Relaxed structures: PbSiGe2

Films of PbSiGe2 with (100) faces were cut to different thicknesses. Each has the bulk's composition, and bare surfaces. Indices refer to the conventional cell of the ordered crystal (Pmn21). On the cubic axes of the simpler crystal in which Si and Pb aren't told apart, (100) is of the type {110}. The in-plane lattice was held at the bulk's, and all atoms relaxed.

The (100) surface of PbSiGe2 (Pmn21), 4.2 Å film, relaxed in PBE:
8
Lattice="8.5308 0 0 0 6.0426 0 0 0 15.0964" pbc="T T F"
Pb 5.509 3.988 5.99
Ge 1.018 0.534 6.657
Ge 2.743 4.763 7.135
Si 7.272 5.822 7.443
Si 1.259 2.801 7.653
Ge 5.788 1.741 7.962
Ge 7.513 3.555 8.439
Pb 3.021 0.966 9.106

The (100) surface of PbSiGe2 (Pmn21), 6.3 Å film, relaxed in PBE:
12
Lattice="8.5308 0 0 0 6.0426 0 0 0 17.1928" pbc="T T F"
Ge 5.832 1.604 5.999
Pb 3.448 0.048 6.385
Ge 1.018 1.353 7.144
Si 7.349 0.296 7.328
Pb 4.923 2.471 8.596
Si 0.872 3.275 8.596
Ge 7.175 4.263 8.596
Ge 2.917 4.538 8.596
Si 7.349 0.296 9.865
Ge 1.018 1.353 10.049
Pb 3.448 0.048 10.808
Ge 5.832 1.604 11.194

The (100) surface of PbSiGe2 (Pmn21), 8.4 Å film, relaxed in PBE:
16
Lattice="8.5308 0 0 0 6.0426 0 0 0 19.2892" pbc="T T F"
Ge 5.589 1.357 5.959
Ge 0.698 1.762 6.318
Pb 3.092 0.342 6.844
Si 7.426 0.317 7.095
Pb 5.455 2.752 8.502
Si 0.939 2.871 8.507
Ge 3.002 4.17 8.481
Ge 7.648 4.557 8.699
Ge 0.883 1.536 10.59
Ge 5.528 1.148 10.808
Pb 3.076 5.773 10.788
Si 7.592 5.892 10.783
Si 1.105 3.338 12.194
Pb 5.438 3.364 12.445
Ge 7.833 4.783 12.972
Ge 2.942 4.378 13.33
